Relaxed structures: Al3P2As

One point defect at a time was put into strained Al3P2As: As-on-Al antisite (next to 1 As and 3 P); Al-on-P antisite (site 2 of 2); P interstitial. The perfect cell has 24 atoms. Its lattice was held, and the atoms relaxed.

Al3P2As (P3m1), under -1.2% of biaxial strain in the (0001) plane ({111} on the underlying cubic axes), relaxed in PBEsol (VASP):
{"group": "P3m1", "cell": {"a": 3.87, "c": 9.66}, "sites": [["Al", "1a", 0, 0, 0.9943], ["Al", "1b", "1/3", "2/3", 0.3411], ["Al", "1c", "2/3", "1/3", 0.6676], ["As", "1a", 0, 0, 0.248], ["P", "1b", "1/3", "2/3", 0.5861], ["P", "1c", "2/3", "1/3", 0.9129]]}

A neutral As-on-Al antisite (next to 1 As and 3 P) in Al3P2As (P3m1), under -1.2% of biaxial strain in the (0001) plane ({111} on the underlying cubic axes), 24-atom cell, relaxed in PBEsol (VASP):
{"group": "P3m1", "cell": {"a": 7.741, "c": 9.66}, "sites": [["Al", "1b", "1/3", "2/3", 0.6696], ["Al", "1c", "2/3", "1/3", 0.3383], ["Al", "3d", 0.0023, 0.5012, 0.9956], ["Al", "3d", 0.1689, 0.3378, 0.3437], ["Al", "3d", 0.3349, 0.1675, 0.6644], ["As", "1a", 0, 0, 0.2609], ["As", "1a", 0, 0, 0.9929], ["As", "3d", 0.0004, 0.5002, 0.2476], ["P", "1b", "1/3", "2/3", 0.9136], ["P", "1c", "2/3", "1/3", 0.5816], ["P", "3d", 0.1674, 0.3349, 0.5876], ["P", "3d", 0.347, 0.1735, 0.9089]]}

A neutral Al-on-P antisite (site 2 of 2) in Al3P2As (P3m1), under -1.2% of biaxial strain in the (0001) plane ({111} on the underlying cubic axes), 24-atom cell, relaxed in PBEsol (VASP):
{"group": "P3m1", "cell": {"a": 7.741, "c": 9.66}, "sites": [["Al", "1a", 0, 0, 0.3152], ["Al", "1a", 0, 0, 0.5706], ["Al", "1b", "1/3", "2/3", 0.0062], ["Al", "1c", "2/3", "1/3", 0.665], ["Al", "3d", 0.174, 0.3481, 0.6791], ["Al", "3d", 0.3385, 0.1693, 0.991], ["Al", "3d", 0.5003, 0.0007, 0.3417], ["As", "1b", "1/3", "2/3", 0.2561], ["As", "3d", 0.3419, 0.1709, 0.2418], ["P", "1c", "2/3", "1/3", 0.9053], ["P", "3d", 0.1688, 0.3376, 0.9212], ["P", "3d", 0.5005, 0.0009, 0.5857]]}

A neutral P interstitial in Al3P2As (P3m1), under -1.2% of biaxial strain in the (0001) plane ({111} on the underlying cubic axes), 24-atom cell, spin-polarized, relaxed in PBEsol (VASP):
25
Lattice="-3.8704 -6.7038 0 7.7408 0 0 0 0 9.6605" pbc="T T T"
P 2.082 -2.135 1.097
As -3.816 -6.632 2.346
As 5.863 -3.221 2.314
As 0.075 -6.509 2.378
As 2.089 -3.171 3.099
Al 5.834 -0.991 3.207
Al 0 -4.332 3.337
Al 4.081 -4.464 3.359
Al 2.026 -0.801 3.481
P 5.78 -1.072 5.504
P 3.91 -4.495 5.703
P -0.005 -4.448 5.685
P 1.924 -0.976 5.796
Al -0.057 -2.172 6.285
Al 3.882 -2.208 6.278
Al 1.934 -5.615 6.414
Al -1.909 -5.498 6.596
P 3.846 -2.368 8.611
P -0.164 -2.279 8.591
P 1.842 -5.851 8.767
P -1.955 -5.641 8.909
Al 1.779 -3.56 9.031
Al 5.745 -3.406 9.539
Al 0.009 -0.122 9.562
Al 3.719 -0.238 9.653
